K2PbMoWO8 (R3m)

This crystal was modelled from Tl2PbMo2O8 (R-3m) by replacing Tl by K, then replacing 50% of the Mo by W in an ordered pattern.

How was it computed?
HSE06: hybrid DFT (VASP), gave the structure
G0W0@r2SCAN: many-body GW (VASP), at the HSE06 geometry
r2SCAN: meta-GGA DFT (VASP), relaxed for itself

Computing times, on virtual CPUs of a shared Intel Xeon server
Method | k-points | One run
HSE06 (VASP) | 3×3×3 | 14 min on 16 CPUs
r2SCAN (VASP) | 6×6×6 | 5.2 min on 4 CPUs
r2SCAN+rVV10 (VASP) | 6×6×6 | 7.7 min on 2 CPUs
DD-PBE0 (VASP) | 3×3×3 | 5.6 min on 16 CPUs
G0W0@r2SCAN (VASP) | 2×2×2 | 5.8 min on 16 CPUs
evGW@r2SCAN (VASP) | 2×2×2 | 27 min on 16 CPUs
One run is the wall time to compute the 13-atom cell from scratch, at fixed geometry with those k-points, plus any analysis of its bands, orbitals and charges, which differs between methods. One run of DD-PBE0 (VASP) leaves out the run for its permittivity. Semilocal runs correct the energies, forces and stresses of HSE06 (VASP) for a coarse k-mesh, and a single run's time leaves them out.

The G0W0@r2SCAN k-mesh misses a band edge, which was reached by a step of 0.29 eV along the r2SCAN bands. Spin-orbit coupling is left out of the properties listed below, though the crystal holds Pb and W. The HSE06 k-mesh is coarse, which can put its gap about 0.05 eV off. A review of the runs doubts the band gap from G0W0@r2SCAN (VASP) and evGW@r2SCAN (VASP), as the step to a band edge, which was taken from another method's bands, may not hold here.

Where are the atoms?
data_K2PbMoWO8
_symmetry_space_group_name_H-M 'R3m'
_symmetry_Int_Tables_number 160
_cell_length_a 6.097
_cell_length_b 6.097
_cell_length_c 20.897
_cell_angle_alpha 90
_cell_angle_beta 90
_cell_angle_gamma 120
loop_
_atom_site_label
_atom_site_fract_x
_atom_site_fract_y
_atom_site_fract_z
O1 0 0 0.6868
O2 0 0 0.3141
O3 0.1741 0.3482 0.09
O4 0.0109 0.5055 0.2432
W1 0 0 0.603
Mo1 0 0 0.3969
K1 0 0 0.8096
K2 0 0 0.1902
Pb1 0 0 0.9999

What does the calculation predict?
Property | Method and value
Band gap (eV) | HSE06 gives 4.88, G0W0@r2SCAN gives 5.37, r2SCAN gives 3.92
Formation energy (eV/atom) | HSE06 gives −2.023, r2SCAN gives −2.199
Volume per atom (Å³) | HSE06 gives 17.25, r2SCAN gives 16.79
Harmonic-mean hole mass (m_e) | HSE06 gives 1.07, r2SCAN gives 1.08

In HSE06 the gap is direct. evGW@r2SCAN tends to overestimate gaps. The self-consistent evGW@r2SCAN in the program VASP gives a band gap of 6.02 eV.

What is known of its stability?
At 0 K, the machine-learned potential PET-MAD-S 1.6 finds it unstable, with imaginary vibration at the zone centre (down to 36i cm⁻¹).